Relaxed structures: Pt2Se3Te

One point defect at a time was put into a sheet of Pt2Se3Te: Te-on-Se antisite (site 3 of 3); Pt vacancy (next to 4 Se and 2 Te); Pt vacancy (next to 5 Se and 1 Te). The perfect cell has 24 atoms. Its lattice was held, and the atoms relaxed.

A sheet of Pt2Se3Te, relaxed in r2SCAN+D3(BJ):
24
Lattice="6.5274 3.7707 0 -6.5274 3.7707 0 0 0 21.1843" pbc="T T F"
Se -0.501 0.943 6.307
Se -0.501 4.713 6.307
Se -3.775 2.828 6.419
Se 2.753 2.828 6.419
Pt -1.565 2.828 7.665
Pt -4.885 4.713 7.695
Pt 1.643 4.713 7.695
Pt -1.565 6.599 7.665
Se 0.562 2.828 8.952
Se 0.562 6.599 8.952
Te -2.663 4.713 9.121
Te 3.864 4.713 9.121
Te -3.921 2.828 12.063
Te 2.606 2.828 12.063
Se -0.619 0.943 12.232
Se -0.619 4.713 12.232
Pt 1.509 0.943 13.52
Pt -1.699 2.828 13.49
Pt 4.828 2.828 13.49
Pt 1.509 4.713 13.52
Se -2.81 4.713 14.765
Se 3.718 4.713 14.765
Se 0.444 2.828 14.877
Se 0.444 6.599 14.877

A sheet of Pt2Se3Te, relaxed in rVV10:
24
Lattice="6.6762 3.8586 0 -6.6762 3.8586 0 0 0 21.1843" pbc="T T F"
Se -0.52 0.965 6.337
Se -0.52 4.823 6.337
Se -3.872 2.894 6.45
Se 2.804 2.894 6.45
Pt -1.609 2.894 7.716
Pt -1.609 6.753 7.716
Pt -5.005 4.823 7.751
Pt 1.671 4.823 7.751
Se 0.564 2.894 9.03
Se 0.564 6.753 9.03
Te -2.728 4.823 9.194
Te 3.948 4.823 9.194
Te -4.006 2.894 11.99
Te 2.67 2.894 11.99
Se -0.622 0.965 12.154
Se -0.622 4.823 12.154
Pt -1.729 2.894 13.433
Pt 4.947 2.894 13.433
Pt 1.551 0.965 13.469
Pt 1.551 4.823 13.469
Se -2.862 4.823 14.735
Se 3.814 4.823 14.735
Se 0.462 2.894 14.847
Se 0.462 6.753 14.847

A neutral Te-on-Se antisite (site 3 of 3) in a sheet of Pt2Se3Te, 24-atom cell, relaxed in r2SCAN+D3(BJ):
24
Lattice="6.5274 3.7707 0 -6.5274 3.7707 0 0 0 21.1843" pbc="T T F"
Te 2.742 2.828 6.241
Se -0.508 0.937 6.311
Se -0.508 4.719 6.311
Se -3.794 2.828 6.428
Pt -1.577 2.828 7.662
Pt -4.909 4.692 7.701
Pt 1.619 4.734 7.701
Pt -1.551 6.599 7.669
Se 0.556 2.828 8.946
Te -2.676 4.718 9.112
Te 3.851 4.708 9.112
Se 0.55 6.599 9.051
Te -3.905 2.828 12.07
Te 2.617 2.828 12.068
Se -0.61 0.945 12.239
Se -0.61 4.711 12.239
Pt 1.52 0.943 13.523
Pt -1.688 2.828 13.501
Pt 4.838 2.828 13.495
Pt 1.52 4.713 13.523
Se -2.8 4.715 14.772
Se 3.727 4.712 14.772
Se 0.46 2.828 14.884
Se 0.455 6.599 14.881

A neutral Te-on-Se antisite (site 3 of 3) in a sheet of Pt2Se3Te, 24-atom cell, relaxed in rVV10:
24
Lattice="6.6762 3.8586 0 -6.6762 3.8586 0 0 0 21.1843" pbc="T T F"
Se -0.518 0.958 6.344
Te 2.802 2.894 6.271
Se -0.518 4.829 6.344
Se -3.884 2.894 6.46
Pt -1.612 2.894 7.716
Pt -1.587 6.753 7.722
Pt -5.02 4.803 7.76
Pt 1.657 4.844 7.76
Se 0.567 2.894 9.026
Se 0.559 6.753 9.128
Te -2.733 4.828 9.188
Te 3.943 4.819 9.188
Te -3.999 2.894 11.995
Te 2.673 2.894 11.993
Se -0.622 0.967 12.159
Se -0.622 4.821 12.159
Pt -1.726 2.894 13.442
Pt 4.949 2.894 13.436
Pt 1.554 0.964 13.47
Pt 1.554 4.823 13.47
Se -2.861 4.825 14.74
Se 3.815 4.822 14.74
Se 0.464 6.753 14.848
Se 0.469 2.894 14.852

A neutral Pt vacancy (next to 4 Se and 2 Te) in a sheet of Pt2Se3Te, 24-atom cell, relaxed in r2SCAN+D3(BJ):
23
Lattice="6.5274 3.7707 0 -6.5274 3.7707 0 0 0 21.1843" pbc="T T F"
Se 1.904 2.828 6.338
Se -3.999 2.828 6.658
Se -0.889 0.679 6.858
Se -0.889 4.977 6.858
Pt -1.754 2.828 7.881
Pt 1.438 0.941 7.954
Pt 1.438 4.715 7.954
Te 3.876 4.404 8.935
Te -2.652 5.023 8.935
Se 0.367 2.828 9.202
Se 0.757 6.599 9.514
Te -3.689 2.828 11.799
Te 2.805 2.828 11.869
Se -0.446 0.947 12.042
Se -0.446 4.709 12.042
Pt -1.485 2.828 13.326
Pt -4.822 4.701 13.289
Pt 1.706 4.726 13.289
Pt -1.51 6.599 13.298
Se -2.627 4.698 14.563
Se 3.9 4.729 14.563
Se 0.647 6.599 14.649
Se 0.733 2.828 14.685

A neutral Pt vacancy (next to 4 Se and 2 Te) in a sheet of Pt2Se3Te, 24-atom cell, relaxed in rVV10:
23
Lattice="6.6762 3.8586 0 -6.6762 3.8586 0 0 0 21.1843" pbc="T T F"
Se 1.976 2.894 6.308
Se -4.06 2.894 6.628
Se -0.854 0.721 6.811
Se -0.854 5.067 6.811
Pt 1.5 0.964 7.948
Pt -1.767 2.894 7.874
Pt 1.5 4.824 7.948
Te 3.987 4.524 8.968
Te -2.689 5.123 8.968
Se 0.403 2.894 9.228
Se 0.768 6.753 9.511
Te -3.814 2.894 11.776
Te 2.84 2.894 11.86
Se -0.479 0.968 12.023
Se -0.479 4.82 12.023
Pt -1.542 2.894 13.325
Pt -4.959 4.81 13.302
Pt 1.717 4.837 13.302
Pt -1.571 6.753 13.306
Se -2.708 4.802 14.59
Se 3.968 4.844 14.59
Se 0.718 2.894 14.717
Se 0.634 6.753 14.681

A neutral Pt vacancy (next to 5 Se and 1 Te) in a sheet of Pt2Se3Te, 24-atom cell, relaxed in r2SCAN+D3(BJ) (doubtful: the cell, or its vacuum, may be too small for this result):
23
Lattice="6.5274 3.7707 0 -6.5274 3.7707 0 0 0 21.1843" pbc="T T F"
Se -3.518 2.159 6.405
Se 3.01 3.497 6.405
Se -0.556 4.713 6.633
Se -0.184 0.943 6.94
Pt -1.592 2.778 7.947
Pt 4.935 2.878 7.947
Pt 1.533 4.713 8.083
Te -3.055 4.713 9.044
Se 0.464 2.903 9.316
Se 0.464 6.524 9.316
Te 3.818 4.713 9.451
Te -3.915 2.842 11.836
Te 2.612 2.814 11.836
Se -0.614 4.713 11.946
Se -0.617 0.943 12.006
Pt -1.695 2.826 13.24
Pt 4.832 2.83 13.24
Pt 1.506 0.943 13.286
Pt 1.515 4.713 13.267
Se -2.791 4.713 14.516
Se 3.709 4.713 14.536
Se 0.438 2.834 14.632
Se 0.438 6.592 14.632

A neutral Pt vacancy (next to 5 Se and 1 Te) in a sheet of Pt2Se3Te, 24-atom cell, relaxed in rVV10 (doubtful: the cell, or its vacuum, may be too small for this result):
23
Lattice="6.6762 3.8586 0 -6.6762 3.8586 0 0 0 21.1843" pbc="T T F"
Se -3.596 2.224 6.339
Se 3.08 3.563 6.339
Se -0.548 4.823 6.568
Se -0.17 0.965 6.9
Pt -1.624 2.848 7.895
Pt 5.052 2.94 7.895
Pt 1.581 4.823 8.048
Te -3.286 4.823 8.76
Se 0.438 3.019 9.346
Se 0.438 6.628 9.346
Te 3.925 4.823 9.432
Te -3.991 2.916 11.863
Te 2.685 2.872 11.863
Se -0.619 0.965 12.038
Se -0.607 4.823 11.965
Pt 1.553 0.965 13.348
Pt -1.723 2.89 13.296
Pt 4.954 2.898 13.296
Pt 1.567 4.823 13.315
Se -2.837 4.823 14.593
Se 3.793 4.823 14.615
Se 0.459 2.904 14.701
Se 0.459 6.743 14.701
